Computed properties of Sr4ZnCdBi4 (Cm)

Sr4ZnCdBi4 was modelled from Sr2MgBi2 (Cmc21) by replacing Mg by Cd, then replacing 50% of the Cd by Zn in an ordered pattern.

Method
HSE06: hybrid DFT (our DFT code), gave the structure
r2SCAN: meta-GGA DFT (our DFT code), relaxed for itself
r2SCAN+D3(BJ)-ATM+SOC: meta-GGA DFT (our DFT code), relaxed for itself
SevenNet-l3i5+D3(BJ): machine-learned potential, relaxed for itself

Computing times, on virtual CPUs of a shared AMD EPYC server
Method | k-points | One run
HSE06 (our DFT code) | 5×3×5 | 84 s on 4 CPUs
r2SCAN (our DFT code) | 5×3×5 | 1.9 min on 1 CPU
r2SCAN+D3(BJ)-ATM+SOC (our DFT code) | 5×3×5 | 2.2 min on 2 CPUs
HISS (our DFT code) | 3×2×3 | 75 s on 2 CPUs
G0W0@r2SCAN (VASP) | 3×2×3 | not given
evGW0@r2SCAN (VASP) | 2×1×2 | not given
SevenNet-l3i5+D3(BJ) | n/a | under 1 s on 1 CPU
One run is the wall time to compute the 10-atom cell from scratch, at fixed geometry with those k-points, plus any analysis of its bands, orbitals and charges, which differs between methods. Semilocal runs correct the energies, forces and stresses of HISS (our DFT code) for a coarse k-mesh, and a single run's time leaves them out.

Structure
Monoclinic, Cm (No. 8), with a = 18.056 Å, b = 4.835 Å, c = 8.020 Å, β = 91.0°
Zn 2a (0.5901, 0, 0.658)
Cd 2a (0.4087, 0, 0.159)
Sr 2a (0.9774, 0, 0.502), 2a (0.0261, 0, 0.002), 2a (0.7955, 0, 0.828), 2a (0.2050, 0, 0.334)
Bi 2a (0.8272, 0, 0.252), 2a (0.1665, 0, 0.746), 2a (0.5699, 0, 0.293), 2a (0.4336, 0, 0.781)

Stability
At 0 K, HSE06 finds no imaginary vibration at the zone centre.

Properties
Property | HSE06 | r2SCAN | r2SCAN+D3(BJ)-ATM+SOC | SevenNet-l3i5+D3(BJ)
Band gap (eV) | 0.40 | 0.34 | 0.03 | n/a
Formation energy (eV/atom) | −0.827 | −0.864 | −0.850 | −0.692
Volume per atom (Å³) | 35.00 | 34.93 | 34.19 | 32.84
Bulk modulus (GPa) | n/a | n/a | n/a | 29
Harmonic-mean electron mass (m_e) | n/a | 0.052 | n/a | n/a
Harmonic-mean hole mass (m_e) | n/a | 0.19 | n/a | n/a

The self-consistent evGW0@r2SCAN in the program VASP gives a band gap of 0.37 eV.